Relaxed structures: CdAl2Te4

One point defect at a time was put into CdAl2Te4: Al vacancy (site 1 of 2); Al-on-Cd antisite. The perfect cell has 35 atoms. Its lattice was held, and the atoms relaxed.

A neutral Al vacancy (site 1 of 2) in CdAl2Te4 (I-4), 35-atom cell, spin-polarized, relaxed in PBE (GPAW):
{"group": "C2", "cell": {"a": 19.838, "b": 11.942, "c": 14.028, "beta": 135.0}, "sites": [["Al", "2b", 0, 0.0978, 0.5], ["Al", "4c", 0.0951, 0.5917, 0.2919], ["Al", "4c", 0.1041, 0.3553, 0.7916], ["Al", "4c", 0.1906, 0.1119, 0.0886], ["Al", "4c", 0.1949, 0.8467, 0.5913], ["Cd", "2b", 0, 0.5999, 0.5], ["Cd", "4c", 0.0961, 0.1139, 0.3034], ["Cd", "4c", 0.1978, 0.5909, 0.0927], ["Te", "4c", 0.0328, 0.723, 0.9115], ["Te", "4c", 0.037, 0.9612, 0.3909], ["Te", "4c", 0.0577, 0.2558, 0.906], ["Te", "4c", 0.0584, 0.4614, 0.405], ["Te", "4c", 0.0965, 0.9858, 0.1258], ["Te", "4c", 0.1478, 0.2311, 0.6851], ["Te", "4c", 0.149, 0.4541, 0.207], ["Te", "4c", 0.1583, 0.7346, 0.7144], ["Te", "4c", 0.2365, 0.9627, 0.0018], ["Te", "4c", 0.237, 0.733, 0.4764]]}

A neutral Al-on-Cd antisite in CdAl2Te4 (I-4), 35-atom cell, relaxed in PBE (GPAW):
{"group": "I-4", "cell": {"a": 14.028, "c": 11.942}, "sites": [["Al", "2a", 0, 0, 0], ["Al", "2b", 0, 0, 0.5], ["Al", "2c", 0, 0.5, 0.25], ["Al", "8g", 0.1014, 0.7002, 0.0021], ["Al", "8g", 0.1037, 0.197, 0.7493], ["Cd", "8g", 0.0978, 0.6986, 0.5022], ["Te", "8g", 0.0399, 0.8555, 0.3632], ["Te", "8g", 0.0431, 0.343, 0.1369], ["Te", "8g", 0.0522, 0.8497, 0.8693], ["Te", "8g", 0.0602, 0.3566, 0.6415], ["Te", "8g", 0.2406, 0.2551, 0.3608]]}
